Relaxed structures: WGa2B2

Biaxial strain was applied to WGa2B2 in the (100) plane. Positive strain is tensile. Indices refer to the conventional cell of the ordered crystal (Imm2). The atoms and the rest of the lattice relaxed, so that the only stress is the imposed one.

WGa2B2 (Imm2), -0.8% biaxial strain in the (100) plane, relaxed in PBE (GPAW):
{"group": "Imm2", "cell": {"a": 3.256, "b": 7.054, "c": 5.538}, "sites": [["B", "4d", 0, 0.3791, 0.213], ["Ga", "4d", 0, 0.3291, 0.8028], ["W", "2a", 0, 0, 0.9685]]}

WGa2B2 (Imm2), -1.6% biaxial strain in the (100) plane, relaxed in PBE (GPAW):
{"group": "Imm2", "cell": {"a": 3.274, "b": 6.997, "c": 5.493}, "sites": [["B", "4d", 0, 0.3783, 0.213], ["Ga", "4d", 0, 0.3291, 0.802], ["W", "2a", 0, 0, 0.9701]]}

WGa2B2 (Imm2), -2.4% biaxial strain in the (100) plane, relaxed in PBE (GPAW):
{"group": "Imm2", "cell": {"a": 3.294, "b": 6.94, "c": 5.449}, "sites": [["B", "4d", 0, 0.3775, 0.2131], ["Ga", "4d", 0, 0.3291, 0.8011], ["W", "2a", 0, 0, 0.9718]]}

WGa2B2 (Imm2), -2.4% biaxial strain in the (100) plane, other dimensions held, relaxed in PBE (GPAW):
{"group": "Imm2", "cell": {"a": 3.239, "b": 6.94, "c": 5.449}, "sites": [["B", "4d", 0, 0.3778, 0.2117], ["Ga", "4d", 0, 0.3296, 0.8027], ["W", "2a", 0, 0, 0.9712]]}
